Relaxed structures: Cr2Se3

Biaxial strain was applied to Cr2Se3 in the (0001) plane. Positive strain is tensile. The atoms and the rest of the lattice relaxed, so that the only stress is the imposed one.

Cr2Se3 (P-31c), spin-polarized, relaxed in r2SCAN (VASP):
{"group": "P-31c", "cell": {"a": 6.333, "c": 11.775}, "sites": [["Cr", "2b", 0, 0, 0], ["Cr", "2c", "1/3", "2/3", 0.25], ["Cr", "4f", "1/3", "2/3", 0.5132], ["Se", "12i", 0.0152, 0.3413, 0.1192]]}

Cr2Se3 (P-31c), +1% biaxial strain in the (0001) plane, spin-polarized, relaxed in r2SCAN (VASP):
{"group": "P-31c", "cell": {"a": 6.395, "c": 11.686}, "sites": [["Cr", "2b", 0, 0, 0], ["Cr", "2c", "1/3", "2/3", 0.25], ["Cr", "4f", "1/3", "2/3", 0.5141], ["Se", "12i", 0.0167, 0.3425, 0.1187]]}

Cr2Se3 (P-31c), +1% biaxial strain in the (0001) plane, spin-polarized, relaxed in PBEsol (VASP):
{"group": "P-31c", "cell": {"a": 6.301, "c": 11.36}, "sites": [["Cr", "2b", 0, 0, 0], ["Cr", "2c", "1/3", "2/3", 0.25], ["Cr", "4f", "1/3", "2/3", 0.5135], ["Se", "12i", 0.0126, 0.339, 0.1211]]}

Cr2Se3 (P-31c), +2% biaxial strain in the (0001) plane, spin-polarized, relaxed in r2SCAN (VASP):
{"group": "P-31c", "cell": {"a": 6.458, "c": 11.595}, "sites": [["Cr", "2b", 0, 0, 0], ["Cr", "2c", "1/3", "2/3", 0.25], ["Cr", "4f", "1/3", "2/3", 0.5153], ["Se", "12i", 0.0184, 0.3438, 0.1182]]}

Cr2Se3 (P-31c), +2% biaxial strain in the (0001) plane, spin-polarized, relaxed in PBEsol (VASP):
{"group": "P-31c", "cell": {"a": 6.363, "c": 11.264}, "sites": [["Cr", "2b", 0, 0, 0], ["Cr", "2c", "1/3", "2/3", 0.25], ["Cr", "4f", "1/3", "2/3", 0.5149], ["Se", "12i", 0.0145, 0.3406, 0.1204]]}

Cr2Se3 (P-31c), +3% biaxial strain in the (0001) plane, spin-polarized, relaxed in r2SCAN (VASP):
{"group": "P-31c", "cell": {"a": 6.521, "c": 11.509}, "sites": [["Cr", "2b", 0, 0, 0], ["Cr", "2c", "1/3", "2/3", 0.25], ["Cr", "4f", "1/3", "2/3", 0.5164], ["Se", "12i", 0.02, 0.3451, 0.1176]]}

Cr2Se3 (P-31c), +3% biaxial strain in the (0001) plane, spin-polarized, relaxed in PBEsol (VASP):
{"group": "P-31c", "cell": {"a": 6.426, "c": 11.168}, "sites": [["Cr", "2b", 0, 0, 0], ["Cr", "2c", "1/3", "2/3", 0.25], ["Cr", "4f", "1/3", "2/3", 0.5162], ["Se", "12i", 0.0164, 0.3421, 0.1198]]}

Cr2Se3 (P-31c), +3% biaxial strain in the (0001) plane, other dimensions held, spin-polarized, relaxed in r2SCAN (VASP):
{"group": "P-31c", "cell": {"a": 6.521, "c": 11.776}, "sites": [["Cr", "2b", 0, 0, 0], ["Cr", "2c", "1/3", "2/3", 0.25], ["Cr", "4f", "1/3", "2/3", 0.5157], ["Se", "12i", 0.0217, 0.3466, 0.1161]]}

Cr2Se3 (P-31c), +3% biaxial strain in the (0001) plane, other dimensions held, spin-polarized, relaxed in PBEsol (VASP):
{"group": "P-31c", "cell": {"a": 6.426, "c": 11.46}, "sites": [["Cr", "2b", 0, 0, 0], ["Cr", "2c", "1/3", "2/3", 0.25], ["Cr", "4f", "1/3", "2/3", 0.5159], ["Se", "12i", 0.0188, 0.3442, 0.1178]]}
